Relaxed structures: Mo3VS6Se2

One point defect at a time was put into Mo3VS6Se2: V-on-Mo antisite (next to 6 S); V interstitial. The perfect cell has 24 atoms. Its lattice was held, and the atoms relaxed.

A neutral V-on-Mo antisite (next to 6 S) in Mo3VS6Se2 (Cm), 24-atom cell, spin-polarized, relaxed in r2SCAN+D3(BJ):
24
Lattice="0 -6.4072 0 -1.1345 3.2036 5.4401 -11.4877 1.6018 -5.1855" pbc="T T T"
S -10.085 0 -3.956
S -10.123 -3.204 -3.938
V -8.851 -1.608 -2.75
V -8.851 1.608 -2.75
Se -4.469 -4.806 -1.864
Se -4.47 -1.6 -1.864
S -10.681 -1.624 -1.261
S -10.681 1.623 -1.261
S -7.771 -1.625 -0.649
S -7.771 1.624 -0.649
Mo -9.42 0 -0.036
V -9.418 3.203 -0.043
Mo -3.21 -4.805 0.319
Mo -3.211 -1.601 0.319
S -4.906 -3.204 0.88
S -4.907 0.001 0.879
S -1.879 -3.203 1.509
S -1.88 0 1.51
S -8.347 0 2.103
S -8.374 3.203 2.072
Mo -3.764 -3.203 2.979
Mo -3.765 0 2.979
Se -2.316 -1.601 4.262
Se -2.318 1.602 4.264

A neutral V-on-Mo antisite (next to 6 S) in Mo3VS6Se2 (Cm), 24-atom cell, spin-polarized, relaxed in rVV10:
24
Lattice="0 -6.5046 0 -1.1548 3.2523 5.5196 -11.5855 1.6261 -5.239" pbc="T T T"
S -10.215 -3.253 -3.974
S -10.174 -0.001 -3.999
V -8.929 -1.632 -2.776
V -8.929 1.631 -2.775
Se -4.525 -4.879 -1.887
Se -4.525 -1.624 -1.887
S -10.78 -1.654 -1.265
S -10.78 1.653 -1.265
S -7.839 -1.655 -0.646
S -7.839 1.654 -0.646
Mo -9.507 -0.001 -0.021
V -9.505 3.251 -0.027
Mo -3.24 -4.878 0.332
Mo -3.242 -1.625 0.332
S -4.961 -3.252 0.898
S -4.962 0.001 0.897
S -1.891 -3.251 1.538
S -1.892 0 1.539
S -8.455 3.252 2.119
S -8.429 -0.001 2.156
Mo -3.803 -3.252 3.028
Mo -3.805 0.001 3.028
Se -2.327 -1.625 4.334
Se -2.329 1.627 4.336

A neutral V interstitial in Mo3VS6Se2 (Cm), 24-atom cell, spin-polarized, relaxed in r2SCAN+D3(BJ) (doubtful: the cells may differ in a second way, such as a distortion that only some of them made, so their differences needn't come from the stated change):
25
Lattice="0 -6.4072 0 -1.1345 3.2036 5.4401 -11.4877 1.6018 -5.1855" pbc="T T T"
S -10.049 -2.359 -4.409
S -10.049 0.822 -4.409
V -11.719 -3.973 -3.844
V -8.776 -3.972 -3.227
V -8.795 -0.769 -3.201
S -10.659 -0.769 -1.781
S -10.638 2.435 -1.734
Se -4.638 -2.371 -1.58
Se -4.613 0.833 -1.589
S -7.671 -0.768 -1.15
S -7.696 -3.972 -1.149
Mo -9.363 -2.341 -0.538
Mo -9.363 0.803 -0.538
Mo -3.342 -2.371 0.586
Mo -3.343 0.832 0.582
S -5.044 -0.759 1.148
S -5.044 2.424 1.148
S -8.292 -2.369 1.625
S -8.293 0.832 1.625
S -2.016 -3.971 1.795
S -2.015 -0.77 1.795
Mo -3.911 -0.74 3.26
Mo -3.912 2.406 3.26
Se -2.431 -2.371 4.473
Se -2.445 0.833 4.55

A neutral V interstitial in Mo3VS6Se2 (Cm), 24-atom cell, spin-polarized, relaxed in rVV10 (doubtful: the cells may differ in a second way, such as a distortion that only some of them made, so their differences needn't come from the stated change):
25
Lattice="0 -6.5046 0 -1.1548 3.2523 5.5196 -11.5855 1.6261 -5.239" pbc="T T T"
S -10.157 -2.398 -4.447
S -10.156 0.838 -4.447
V -11.815 -4.033 -3.875
V -8.874 -4.032 -3.253
V -8.888 -0.78 -3.224
S -10.78 -0.78 -1.786
S -10.762 2.472 -1.74
Se -4.682 -2.408 -1.605
Se -4.657 0.846 -1.615
S -7.773 -4.033 -1.143
S -7.747 -0.78 -1.142
Mo -9.467 -2.376 -0.524
Mo -9.467 0.815 -0.524
Mo -3.362 -2.407 0.6
Mo -3.357 0.845 0.59
S -5.088 -0.769 1.161
S -5.087 2.459 1.161
S -8.378 -2.404 1.671
S -8.379 0.844 1.671
S -2.007 -4.036 1.823
S -2.006 -0.778 1.823
Mo -3.941 -0.754 3.303
Mo -3.941 2.445 3.303
Se -2.419 -2.407 4.539
Se -2.45 0.845 4.619
